Relaxed structures: Na2Zn2O3

Biaxial strain was applied to Na2Zn2O3 in the (100) plane. Positive strain is tensile. Indices refer to the conventional cell of the ordered crystal (P43212). The atoms and the rest of the lattice relaxed, so that the only stress is the imposed one.

Na2Zn2O3 (P43212), -1% biaxial strain in the (100) plane, relaxed in r2SCAN (VASP):
{"group": "P2_12_12_1", "cell": {"a": 6.1, "b": 6.222, "c": 9.266}, "sites": [["Na", "4a", 0.0061, 0.4689, 0.5209], ["Na", "4a", 0.2178, 0.2586, 0.2293], ["O", "4a", 0.0088, 0.0089, 0.722], ["O", "4a", 0.0707, 0.6803, 0.123], ["O", "4a", 0.2382, 0.757, 0.4708], ["Zn", "4a", 0.0033, 0.4576, 0.9886], ["Zn", "4a", 0.2073, 0.2517, 0.7606]]}

Na2Zn2O3 (P43212), -1% biaxial strain in the (100) plane, relaxed in PBEsol (VASP):
{"group": "P2_12_12_1", "cell": {"a": 6.112, "b": 6.239, "c": 9.302}, "sites": [["Na", "4a", 0.003, 0.4684, 0.5195], ["Na", "4a", 0.2173, 0.2555, 0.2309], ["O", "4a", 0.0091, 0.0116, 0.72], ["O", "4a", 0.0722, 0.6786, 0.1226], ["O", "4a", 0.2354, 0.7568, 0.4683], ["Zn", "4a", 0.006, 0.4562, 0.9892], ["Zn", "4a", 0.2062, 0.255, 0.7596]]}

Na2Zn2O3 (P43212), +1% biaxial strain in the (100) plane, relaxed in r2SCAN (VASP):
{"group": "P2_12_12_1", "cell": {"a": 6.102, "b": 6.223, "c": 9.453}, "sites": [["Na", "4a", 0.0053, 0.4673, 0.0217], ["Na", "4a", 0.2156, 0.2551, 0.7287], ["O", "4a", 0.0084, 0.0122, 0.2187], ["O", "4a", 0.0734, 0.678, 0.6227], ["O", "4a", 0.2353, 0.7576, 0.9671], ["Zn", "4a", 0.0066, 0.457, 0.4883], ["Zn", "4a", 0.2066, 0.2553, 0.2605]]}

Na2Zn2O3 (P43212), +1% biaxial strain in the (100) plane, relaxed in PBEsol (VASP):
{"group": "P2_12_12_1", "cell": {"a": 6.111, "b": 6.236, "c": 9.489}, "sites": [["Na", "4a", 0.001, 0.4659, 0.0208], ["Na", "4a", 0.2145, 0.2551, 0.7298], ["O", "4a", 0.0095, 0.0129, 0.2168], ["O", "4a", 0.0748, 0.6758, 0.6226], ["O", "4a", 0.2324, 0.7567, 0.9645], ["Zn", "4a", 0.0087, 0.4555, 0.4887], ["Zn", "4a", 0.206, 0.2566, 0.2595]]}

Na2Zn2O3 (P43212), +2% biaxial strain in the (100) plane, relaxed in r2SCAN (VASP):
{"group": "P2_12_12_1", "cell": {"a": 6.04, "b": 6.285, "c": 9.546}, "sites": [["Na", "4a", 0.0005, 0.966, 0.4773], ["Na", "4a", 0.214, 0.2588, 0.7282], ["O", "4a", 0.0111, 0.0102, 0.2182], ["O", "4a", 0.0745, 0.6762, 0.6207], ["O", "4a", 0.2301, 0.755, 0.9637], ["Zn", "4a", 0.0088, 0.4566, 0.4872], ["Zn", "4a", 0.2071, 0.2549, 0.2595]]}

Na2Zn2O3 (P43212), +2% biaxial strain in the (100) plane, relaxed in PBEsol (VASP):
{"group": "P2_12_12_1", "cell": {"a": 6.047, "b": 6.297, "c": 9.583}, "sites": [["Na", "4a", 0.0033, 0.9653, 0.4784], ["Na", "4a", 0.212, 0.2566, 0.7301], ["O", "4a", 0.0113, 0.0115, 0.2161], ["O", "4a", 0.077, 0.6745, 0.6199], ["O", "4a", 0.227, 0.7548, 0.9607], ["Zn", "4a", 0.0119, 0.4544, 0.4877], ["Zn", "4a", 0.2056, 0.2567, 0.2582]]}

Na2Zn2O3 (P43212), +2% biaxial strain in the (100) plane, other dimensions held, relaxed in r2SCAN (VASP):
{"group": "P2_12_12_1", "cell": {"a": 6.162, "b": 6.285, "c": 9.546}, "sites": [["Na", "4a", 0.0035, 0.4669, 0.0214], ["Na", "4a", 0.2155, 0.2557, 0.7301], ["O", "4a", 0.0098, 0.0119, 0.217], ["O", "4a", 0.0764, 0.6742, 0.6224], ["O", "4a", 0.2336, 0.7576, 0.9646], ["Zn", "4a", 0.0083, 0.454, 0.4886], ["Zn", "4a", 0.2055, 0.2555, 0.2595]]}

Na2Zn2O3 (P43212), +2% biaxial strain in the (100) plane, other dimensions held, relaxed in PBEsol (VASP):
{"group": "P2_12_12_1", "cell": {"a": 6.174, "b": 6.297, "c": 9.583}, "sites": [["Na", "4a", 0.0008, 0.466, 0.0195], ["Na", "4a", 0.2146, 0.2538, 0.7315], ["O", "4a", 0.0102, 0.0138, 0.2144], ["O", "4a", 0.0786, 0.6724, 0.6226], ["O", "4a", 0.2321, 0.7578, 0.9622], ["Zn", "4a", 0.0097, 0.4531, 0.4896], ["Zn", "4a", 0.2036, 0.2579, 0.2588]]}
